Relaxed structures: Ru2ZnGe

Superlattices of Ru2ZnGe and Ru2ZnSn were built with (001) interfaces. Each has n planes of Ge and then n of Sn, and n was varied. Indices refer to the conventional cell of the ordered crystal (P4/mmm). Each stands free: its atoms and lattice relaxed, so the two kinds of layer share one in-plane lattice. The two pure crystals are given unstrained, in the same structure.

Ru2ZnGe (P4/mmm), relaxed in BLYP (Quantum ESPRESSO):
{"group": "P4/mmm", "cell": {"a": 3.064, "c": 6.183}, "sites": [["Ge", "1a", 0, 0, 0], ["Ru", "2h", 0.5, 0.5, 0.2356], ["Zn", "1b", 0, 0, 0.5]]}

Ru2ZnGe (P4/mmm), relaxed in optB88-vdW (CP2K):
{"group": "P4/mmm", "cell": {"a": 3.04, "c": 6.099}, "sites": [["Ge", "1a", 0, 0, 0], ["Ru", "2h", 0.5, 0.5, 0.2383], ["Zn", "1b", 0, 0, 0.5]]}

Ru4Zn2SnGe (P4/mmm), 1 + 1 superlattice, relaxed in PBEsol (GPAW):
{"group": "P4/mmm", "cell": {"a": 3.048, "c": 12.049}, "sites": [["Ge", "1b", 0, 0, 0.5], ["Ru", "2h", 0.5, 0.5, 0.1349], ["Ru", "2h", 0.5, 0.5, 0.3838], ["Sn", "1a", 0, 0, 0], ["Zn", "2g", 0, 0, 0.2574]]}

Ru4Zn2SnGe (P4/mmm), 1 + 1 superlattice, relaxed in BLYP (Quantum ESPRESSO):
{"group": "P4/mmm", "cell": {"a": 3.136, "c": 12.435}, "sites": [["Ge", "1b", 0, 0, 0.5], ["Ru", "2h", 0.5, 0.5, 0.1346], ["Ru", "2h", 0.5, 0.5, 0.3849], ["Sn", "1a", 0, 0, 0], ["Zn", "2g", 0, 0, 0.2573]]}

Ru4Zn2SnGe (P4/mmm), 1 + 1 superlattice, relaxed in optB88-vdW (CP2K):
{"group": "P4/mmm", "cell": {"a": 3.112, "c": 12.285}, "sites": [["Ge", "1b", 0, 0, 0.5], ["Ru", "2h", 0.5, 0.5, 0.1368], ["Ru", "2h", 0.5, 0.5, 0.3838], ["Sn", "1a", 0, 0, 0], ["Zn", "2g", 0, 0, 0.258]]}

Ru4Zn2SnGe (P4/mmm), 2 + 2 superlattice, relaxed in r2SCAN (VASP):
{"group": "P4/mmm", "cell": {"a": 3.064, "c": 24.25}, "sites": [["Ge", "2g", 0, 0, 0.3783], ["Ru", "2h", 0.5, 0.5, 0.0617], ["Ru", "2h", 0.5, 0.5, 0.1952], ["Ru", "2h", 0.5, 0.5, 0.3208], ["Ru", "2h", 0.5, 0.5, 0.4361], ["Sn", "2g", 0, 0, 0.1284], ["Zn", "1a", 0, 0, 0], ["Zn", "1b", 0, 0, 0.5], ["Zn", "2g", 0, 0, 0.2569]]}

Ru4Zn2SnGe (P4/mmm), 2 + 2 superlattice, relaxed in PBEsol (GPAW):
{"group": "P4/mmm", "cell": {"a": 3.048, "c": 24.1}, "sites": [["Ge", "2g", 0, 0, 0.3784], ["Ru", "2h", 0.5, 0.5, 0.0614], ["Ru", "2h", 0.5, 0.5, 0.1956], ["Ru", "2h", 0.5, 0.5, 0.3204], ["Ru", "2h", 0.5, 0.5, 0.4366], ["Sn", "2g", 0, 0, 0.1284], ["Zn", "1a", 0, 0, 0], ["Zn", "1b", 0, 0, 0.5], ["Zn", "2g", 0, 0, 0.257]]}

Ru4Zn2SnGe (P4/mmm), 2 + 2 superlattice, relaxed in optB88-vdW (CP2K):
{"group": "P4/mmm", "cell": {"a": 3.113, "c": 24.563}, "sites": [["Ge", "2g", 0, 0, 0.3784], ["Ru", "2h", 0.5, 0.5, 0.0608], ["Ru", "2h", 0.5, 0.5, 0.1964], ["Ru", "2h", 0.5, 0.5, 0.3206], ["Ru", "2h", 0.5, 0.5, 0.4366], ["Sn", "2g", 0, 0, 0.1285], ["Zn", "1a", 0, 0, 0], ["Zn", "1b", 0, 0, 0.5], ["Zn", "2g", 0, 0, 0.2573]]}

Ru4Zn2SnGe (P4/mmm), 3 + 3 superlattice, relaxed in r2SCAN (VASP):
{"group": "P4/mmm", "cell": {"a": 3.061, "c": 36.418}, "sites": [["Ge", "1b", 0, 0, 0.5], ["Ge", "2g", 0, 0, 0.3381], ["Ru", "2h", 0.5, 0.5, 0.0445], ["Ru", "2h", 0.5, 0.5, 0.1269], ["Ru", "2h", 0.5, 0.5, 0.2162], ["Ru", "2h", 0.5, 0.5, 0.2996], ["Ru", "2h", 0.5, 0.5, 0.3767], ["Ru", "2h", 0.5, 0.5, 0.4614], ["Sn", "1a", 0, 0, 0], ["Sn", "2g", 0, 0, 0.1714], ["Zn", "2g", 0, 0, 0.0857], ["Zn", "2g", 0, 0, 0.2572], ["Zn", "2g", 0, 0, 0.419]]}

Ru4Zn2SnGe (P4/mmm), 3 + 3 superlattice, relaxed in PBEsol (GPAW):
{"group": "P4/mmm", "cell": {"a": 3.046, "c": 36.191}, "sites": [["Ge", "1b", 0, 0, 0.5], ["Ge", "2g", 0, 0, 0.3381], ["Ru", "2h", 0.5, 0.5, 0.0447], ["Ru", "2h", 0.5, 0.5, 0.1267], ["Ru", "2h", 0.5, 0.5, 0.2164], ["Ru", "2h", 0.5, 0.5, 0.2994], ["Ru", "2h", 0.5, 0.5, 0.377], ["Ru", "2h", 0.5, 0.5, 0.4611], ["Sn", "1a", 0, 0, 0], ["Sn", "2g", 0, 0, 0.1715], ["Zn", "2g", 0, 0, 0.0857], ["Zn", "2g", 0, 0, 0.2573], ["Zn", "2g", 0, 0, 0.4191]]}

Ru4Zn2SnGe (P4/mmm), 3 + 3 superlattice, relaxed in optB88-vdW (CP2K):
{"group": "P4/mmm", "cell": {"a": 3.11, "c": 36.898}, "sites": [["Ge", "1b", 0, 0, 0.5], ["Ge", "2g", 0, 0, 0.3383], ["Ru", "2h", 0.5, 0.5, 0.0452], ["Ru", "2h", 0.5, 0.5, 0.1264], ["Ru", "2h", 0.5, 0.5, 0.2172], ["Ru", "2h", 0.5, 0.5, 0.2997], ["Ru", "2h", 0.5, 0.5, 0.3772], ["Ru", "2h", 0.5, 0.5, 0.4612], ["Sn", "1a", 0, 0, 0], ["Sn", "2g", 0, 0, 0.1717], ["Zn", "2g", 0, 0, 0.0858], ["Zn", "2g", 0, 0, 0.2576], ["Zn", "2g", 0, 0, 0.4192]]}

Ru2ZnSn (P4/mmm), relaxed in PBEsol (GPAW):
{"group": "P4/mmm", "cell": {"a": 3.121, "c": 6.026}, "sites": [["Ru", "2h", 0.5, 0.5, 0.2611], ["Sn", "1a", 0, 0, 0], ["Zn", "1b", 0, 0, 0.5]]}

Ru2ZnSn (P4/mmm), relaxed in optB88-vdW (CP2K):
{"group": "P4/mmm", "cell": {"a": 3.194, "c": 6.141}, "sites": [["Ru", "2h", 0.5, 0.5, 0.264], ["Sn", "1a", 0, 0, 0], ["Zn", "1b", 0, 0, 0.5]]}
